Crystal record: Mn3VO4F3 (R3)

The starting structure is that of Sn3PO4F3 (R3), with P replaced by V, and Sn replaced by Mn.

VASP relaxed the atoms and the lattice in PBE+U, with PBE PAW potentials (O, F, V_pv, Mn_pv), a 520 eV cutoff, Gaussian smearing of 0.05 eV, U = 3.25 eV on V d, U = 3.9 eV on Mn d and 3×3×3 k-points along the computed cell's own vectors. r2SCAN was run once at that geometry, with no U, from the same starting spins. The spins are collinear and spin–orbit coupling is left out, so no moment has an orbital part. An atom's moment is the part within a sphere round it, so the atoms' moments needn't add up to the cell's. In a test, such moments on V to Ni lay typically 0.2 to 0.4 μB from measured ordered moments. In a test, a search of spin orders like the one below ended with antiparallel spins for three in four known antiferromagnets, and with parallel ones for seven in eight ferromagnets.

Computing times, on virtual CPUs of a shared Intel Xeon server
Method | k-points | Work | Runs | Total CPU time
PBE+U (VASP) | 3×3×3 | 1 cell of 22 atoms, relaxed | 10 | 12 h
r2SCAN (VASP) | 3×3×3 | 1 cell of 22 atoms, fixed geometry | 1 | 3 h
A total includes any relaxation, mostly from another method's geometry, and further runs for band edges, spin states, other properties or references, whose cells and meshes can differ.

The atoms moved far, or the cell changed much in shape, as it relaxed. So its bonds may not be those of the starting structure. The PBE+U formation energy is against the pure elements, each relaxed by the same method but with no U on V or Mn. It includes the fitted corrections of Wang et al. (2021) that the Materials Project uses: −0.687 eV for each O, −0.462 eV for each F, −1.700 eV for each V and −1.668 eV for each Mn. In a test on known compounds, such values lay typically 0.05 eV per atom from measured enthalpies, and over 0.18 in one case of ten. It doesn't show whether the crystal is stable against other compounds.

The crystal is trigonal (R3). Its 22-atom cell in fractional coordinates:
a, b, c = 7.428, 8.581, 8.581 Å; α, β, γ = 117.96°, 81.7°, 81.7°
O 0.2416 0 0
O 0.0503 0.8757 0.7553
O 0.428 0.2447 0.1204
O 0.4881 0.8796 0.1243
O 0.7416 0 0
O 0.5503 0.8757 0.7553
O 0.928 0.2447 0.1204
O 0.9881 0.8796 0.1243
F 0.9894 0.5535 0.4442
F 0.2662 0.8907 0.4465
F 0.2115 0.5558 0.1093
F 0.4894 0.5535 0.4442
F 0.7662 0.8907 0.4465
F 0.7115 0.5558 0.1093
V 0.5053 0 0
V 0.0053 0 0
Mn 0.3337 0.8111 0.6247
Mn 0.2393 0.8135 0.1889
Mn 0.1461 0.3753 0.1865
Mn 0.8337 0.8111 0.6247
Mn 0.7393 0.8135 0.1889
Mn 0.6461 0.3753 0.1865

Spin moments in μB, in the same order of atoms:
PBE+U: 0.01 0.00 0.00 0.00 −0.01 0.00 0.00 0.00 0.00 0.00 0.00 0.00 0.00 0.00 0.01 −0.01 4.61 −4.61 4.61 −4.61 4.61 −4.61
r2SCAN: 0.02 0.00 0.00 0.01 −0.02 0.00 0.00 −0.01 0.00 0.00 0.00 0.00 0.00 0.00 0.01 −0.01 4.51 −4.51 4.51 −4.51 4.51 −4.51

Property | Method and value
Net spin moment of the 22-atom cell | PBE+U gives 0.00 μB, r2SCAN gives 0.00 μB
Formation energy | PBE+U gives −2.447 eV/atom
Volume | PBE+U gives 21.08 Å³ per atom

In PBE+U the state given has antiparallel spins that cancel, and a gap at the computed k-points. Its spins started with sizes of 5 μB on Mn. The cell was doubled to hold this order. The crystal was first relaxed from a start with parallel spins, and two other patterns of signs were then tried at that geometry. The lower lay 6 meV per atom of Mn below the first state, so it was relaxed in its turn and is the one given. The first had parallel spins, with a net moment of 30.00 μB for this cell. So small a difference leaves the true order open. The relaxation kept the symmetry of the atoms and their starting spins. Any distortions of under 0.02 Å were then averaged out.